Nb8As7P (P1)

This crystal was modelled from NbP (I41md) by replacing 87.5% of the P by As in an ordered pattern.

We optimised the atoms and lattice with plane-wave PBE in VASP. For comparison we relaxed it with the machine-learned potential PET-OMAD-S.

Computing times, on virtual CPUs of a shared server
Method | k-points | One run
PBE (VASP) | 5×5×5 | 3.2 min on 12 CPUs
PET-OMAD-S | n/a | under 1 s on 1 CPU
One run is the wall time to compute the 16-atom cell from scratch, at fixed geometry with those k-points, plus any analysis of its bands, orbitals and charges, which differs between methods.

The formation energy's elemental references include orthorhombic P.

The crystal is triclinic (P1). Its primitive cell in POSCAR format:
Nb8As7P
1.0
-1.7309 -1.7254 5.8551
6.9235 0.0001 0
0.0001 6.9032 0.0006
As P Nb
7 1 8
Direct
0.1659 0.5393 0.542
0.1678 0.5425 0.0414
0.1614 0.0425 0.5408
0.1634 0.0403 0.0403
0.6614 0.6652 0.4154
0.6679 0.6669 0.917
0.6634 0.166 0.4159
0.6652 0.1664 0.9163
0.0007 0.7495 0.7487
0.0018 0.7498 0.2518
0.9945 0.2493 0.7537
0.9955 0.2495 0.2437
0.5022 0.8801 0.6311
0.504 0.8806 0.1206
0.5031 0.3712 0.6313
0.5037 0.3713 0.1205

Property | Method and value
Formation energy (eV/atom) | PBE gives −0.729, PET-OMAD-S gives −0.784
Volume per atom (Å³) | PBE gives 17.49, PET-OMAD-S gives 17.00
Bulk modulus (GPa) | PET-OMAD-S gives 158

It has no band gap in PBE.

At 0 K, PET-OMAD-S finds no imaginary vibration at the zone centre. Its PBE energy of mixing from NbP and NbAs in the I41md structure is +4 meV/atom.